Relaxed structures: HfZrTiS6

In HfZrTiS6, a fraction x of the S atoms was replaced by Te. Every composition used one cell of 9 atoms with 6 of these sites, and the atoms and the lattice relaxed.

HfZrTiS6 (P312), relaxed in BEEF-vdW (VASP):
{"group": "P312", "cell": {"a": 6.233, "c": 6.238}, "sites": [["Hf", "1a", 0, 0, 0], ["S", "6l", 0.0131, 0.3435, 0.2298], ["Ti", "1c", "1/3", "2/3", 0], ["Zr", "1e", "2/3", "1/3", 0]]}

HfZrTiTeS5 (P1), relaxed in r2SCAN+D3(BJ) (our DFT code):
9
Lattice="6.2754 -0.012 0.0254 -3.1481 5.4578 -0.0577 0.0231 -0.0474 6.1395" pbc="T T T"
Ti -0.034 3.674 0.009
Hf 3.101 5.39 0.036
Zr 3.184 1.803 0.092
S -0.954 1.889 1.412
S 1.982 3.631 1.419
S -1.059 5.415 1.402
Te 1.035 1.816 4.325
S -2.009 3.599 4.739
S 1.037 5.339 4.737

HfZrTiTeS5 (P1), relaxed in rVV10 (our DFT code):
9
Lattice="6.3377 -0.0126 0.0256 -3.1797 5.5116 -0.0624 0.0235 -0.0532 6.1312" pbc="T T T"
Ti -0.035 3.705 0.017
Hf 3.131 5.436 0.033
Zr 3.219 1.815 0.09
S -0.967 1.911 1.43
S 2.003 3.665 1.436
S -1.069 5.475 1.416
Te 1.045 1.833 4.287
S -2.03 3.63 4.708
S 1.047 5.39 4.704

HfZrTiTeS5 (P1), relaxed in HSE06+D3(BJ) (our DFT code):
9
Lattice="6.1902 -0.0126 0.0265 -3.106 5.3827 -0.062 0.0248 -0.053 5.894" pbc="T T T"
Ti -0.033 3.623 0.001
Hf 3.061 5.319 0.03
Zr 3.138 1.778 0.088
S -0.949 1.874 1.418
S 1.948 3.581 1.422
S -1.034 5.331 1.409
Te 1.025 1.788 4.096
S -1.974 3.536 4.478
S 1.017 5.256 4.475

HfZrTiTe3S3 (P1), relaxed in r2SCAN+D3(BJ) (our DFT code):
9
Lattice="6.4675 -0.027 -0.246 -3.2568 5.6357 0.0407 -0.227 -0.0872 6.5288" pbc="T T T"
S -0.943 1.934 1.285
Te 2.134 3.744 1.642
Te 2.233 -0.031 1.697
Te 0.769 1.817 4.603
S 4.07 3.691 4.922
S 0.726 5.401 5.035
Hf 2.915 5.518 6.242
Zr 3.103 1.777 6.302
Ti -0.314 3.667 6.419

HfZrTiTe3S3 (P1), relaxed in rVV10 (our DFT code):
9
Lattice="6.527 -0.0289 -0.2618 -3.2878 5.688 0.0527 -0.2449 -0.0832 6.5313" pbc="T T T"
S -0.946 1.951 1.308
Te 2.161 3.778 1.675
Te -1.027 5.65 1.779
Te 0.76 1.839 4.571
S 4.085 3.727 4.895
S 0.709 5.46 5.018
Hf 2.919 5.575 6.235
Zr 3.119 1.799 6.304
Ti -0.342 3.706 6.409

HfZrTiTe3S3 (P1), relaxed in BEEF-vdW (VASP):
9
Lattice="6.5 -0.0288 -0.3118 -3.274 5.6728 0.0645 -0.2793 -0.0927 6.9304" pbc="T T T"
S -0.938 1.945 1.3
Te 2.166 3.756 1.641
Te 2.264 -0.016 1.703
Te 0.701 1.815 4.953
S 4.02 3.713 5.271
S 0.665 5.425 5.411
Hf 6.149 -0.119 6.539
Zr 3.069 1.785 6.647
Ti -0.368 3.688 6.818

HfZrTiTe3S3 (P1), relaxed in HSE06+D3(BJ) (our DFT code):
9
Lattice="6.3611 -0.0274 -0.2044 -3.2046 5.5376 0.016 -0.1925 -0.0944 6.2361" pbc="T T T"
S -0.939 1.91 1.3
Te 2.09 3.69 1.652
Te -1.009 5.495 1.725
Te 0.79 1.787 4.322
S 4.053 3.6 4.629
S 0.742 5.301 4.73
Zr 3.072 1.738 6.042
Hf 2.902 5.41 5.962
Ti -0.278 3.592 6.128

HfZrTiTe5S (P1), relaxed in rVV10 (our DFT code):
9
Lattice="6.733 -0.0039 0.0532 -3.3699 5.8662 -0.0351 0.0486 -0.0091 6.6891" pbc="T T T"
Zr 3.314 2.019 0.115
Ti 0.08 3.909 0.052
Hf 3.309 5.788 0.101
S 2.165 3.933 1.388
Te -1.077 2.011 1.806
Te -1.106 5.794 1.801
Te 1.126 1.955 4.942
Te -2.092 3.91 4.933
Te 1.14 5.836 4.931

HfZrTiTe5S (P1), relaxed in HSE06+D3(BJ) (our DFT code):
9
Lattice="6.5151 -0.0047 0.0602 -3.2617 5.679 -0.0362 0.0566 -0.0064 6.3749" pbc="T T T"
Ti 0.068 3.784 0.044
Zr 3.213 1.944 0.11
Hf 3.208 5.614 0.1
S 2.081 3.801 1.404
Te -1.043 1.955 1.782
Te -1.066 5.604 1.779
Te 1.105 1.91 4.648
Te -2.018 3.784 4.643
Te 1.112 5.639 4.639

HfZrTiTe6 (P312), relaxed in BEEF-vdW (VASP):
{"group": "P312", "cell": {"a": 6.822, "c": 6.924}, "sites": [["Hf", "1a", 0, 0, 0], ["Te", "6l", 0.0102, 0.3411, 0.2546], ["Ti", "1c", "1/3", "2/3", 0], ["Zr", "1e", "2/3", "1/3", 0]]}
